Monoclinic Ir3Ni3Ge2Si2 from first principles

This crystal was derived from Co3Ni3Ge2Si2 (Cm; itself made from Co3Ge2 by substitution) by replacing Co by Ir.

Method
We optimised the atoms and lattice with plane-wave r2SCAN in our DFT code, keeping the symmetry. We then ran the hybrid HSE06 (our DFT code) and the hybrid HSEsol (our DFT code) on the result. For comparison we relaxed it with the machine-learned potential PET-OMat-S.

Computing times, on virtual CPUs of a shared AMD EPYC server
Method | k-points | One run
r2SCAN (our DFT code) | 9×9×9 | 3.9 min on 2 CPUs
r2SCAN (VASP) | 9×9×9 | not given
r2SCAN (our DFT code, second run) | 9×9×9 | 2.3 min on 2 CPUs
HSE06 (our DFT code) | 9×9×9 | 3 min on 16 CPUs
HSEsol (our DFT code) | 9×9×9 | 3.4 min on 16 CPUs
PET-OMat-S | n/a | under 1 s on 1 CPU
One run is the wall time to compute the 10-atom cell from scratch, at fixed geometry with those k-points, plus any analysis of its bands, orbitals and charges, which differs between methods.

The properties listed below are for a state with no moment on Ni. HSE06 tends to make a metal's bands too wide and its moments too large, so a GGA is often nearer to measurement. HSEsol tends to make a metal's bands too wide and its moments too large, so a GGA is often nearer to measurement. HSEsol is HSE06's screened hybrid on PBEsol in place of PBE. The density of states is a broadened average over interpolated bands, and can be 20% or more from the value at the Fermi level itself.

Structure
The crystal is monoclinic (Cm). Its primitive cell in extended XYZ format, in Å:
10
Lattice="0 3.8702 0 2.172 -1.9351 5.7344 6.288 -1.9351 0.0034" pbc="T T T"
Si 6.177 1.935 0.021
Si 7.268 -1.935 3.542
Ir 4.65 0 0.278
Ir 2.467 1.935 3.317
Ir 1.877 0 1.306
Ni 4.777 -1.935 4.326
Ni 6.352 0 4.26
Ni 6.544 0 1.872
Ge 4.263 0 2.853
Ge 2.726 1.935 0.227

Properties
Property | Method and value
Formation energy (eV/atom) | r2SCAN gives −0.286, PET-OMat-S gives −0.296
Volume per atom (Å³) | r2SCAN gives 13.95, PET-OMat-S gives 14.31
Bulk modulus (GPa) | PET-OMat-S gives 188
Density of states at E_F (states/eV per atom) | r2SCAN gives 0.56, HSE06 gives 0.40, HSEsol gives 0.40

It has no band gap in r2SCAN, and the states at the Fermi level are mainly Ni d and Ir d. It has none in HSE06 or HSEsol either.

Stability
At 0 K, PET-OMat-S finds no imaginary vibration in a supercell of 80 atoms.